Relaxed structures: GeSiO4

In GeSiO4, a fraction x of the Si atoms was replaced by Sn. Every composition used one cell of 12 atoms with 2 of these sites, and the atoms and the lattice relaxed.

GeSiO4 (C2), relaxed in PBE (CP2K):
{"group": "C2", "cell": {"a": 12.504, "b": 5.011, "c": 8.877, "beta": 133.69}, "sites": [["Ge", "4c", 0.1702, 0.2351, 0.3444], ["O", "4c", 0.0155, 0.1344, 0.8123], ["O", "4c", 0.1971, 0.3802, 0.1914], ["O", "4c", 0.2033, 0.5275, 0.9169], ["O", "4c", 0.2115, 0.4553, 0.5337], ["Si", "4c", 0.1786, 0.2675, 0.0006]]}

Ge2SnSiO8 (P1), relaxed in PBEsol (VASP):
12
Lattice="5.1672 0.0039 -0.0176 -2.6059 0.0832 6.409 -2.5887 -6.5906 0.1033" pbc="T T T"
Sn 3.892 -2.359 0.025
O 2.5 -3.502 0.727
O 0.618 -5.277 1.243
O -0.534 -1.221 1.441
Ge 1.28 -6.464 2.352
O 2.53 -0.528 3.164
O -2.642 -5.686 3.325
Ge -1.355 -6.454 4.235
O 0.505 -1.196 5.008
O -0.648 -5.252 5.298
O -2.437 -3.371 5.773
Si -1.296 -4.298 6.465

Ge2SnSiO8 (P1), relaxed in PBE (CP2K):
12
Lattice="5.2224 0.0052 -0.0109 -2.6253 0.0891 6.4572 -2.6179 -6.6377 0.0945" pbc="T T T"
Sn 3.938 -2.387 0.03
O 2.533 -3.55 0.738
O 0.617 -5.304 1.24
O -0.53 -1.229 1.453
Ge 1.291 -6.503 2.367
O 2.551 -0.541 3.187
O -2.678 -5.707 3.346
Ge -1.374 -6.491 4.261
O 0.503 -1.198 5.056
O -0.644 -5.278 5.334
O -2.432 -3.384 5.808
Si -1.296 -4.322 6.508

GeSnO4 (C2), relaxed in PBEsol (VASP):
{"group": "C2", "cell": {"a": 12.982, "b": 5.204, "c": 9.598, "beta": 132.32}, "sites": [["Ge", "4c", 0.18, 0.2453, 0.0003], ["O", "4c", 0.0201, 0.4005, 0.825], ["O", "4c", 0.189, 0.0125, 0.5085], ["O", "4c", 0.1933, 0.0957, 0.1761], ["O", "4c", 0.1954, 0.9926, 0.8936], ["Sn", "4c", 0.1672, 0.2535, 0.3355]]}

GeSnO4 (C2), relaxed in PBE (CP2K):
{"group": "C2", "cell": {"a": 13.119, "b": 5.323, "c": 9.666, "beta": 132.37}, "sites": [["Ge", "4c", 0.1833, 0.2222, 0.0048], ["O", "4c", 0.0269, 0.3874, 0.8316], ["O", "4c", 0.1863, 0.9557, 0.8962], ["O", "4c", 0.1992, 0.0944, 0.1889], ["O", "4c", 0.2131, 0.0695, 0.5436], ["Sn", "4c", 0.1672, 0.2709, 0.3372]]}
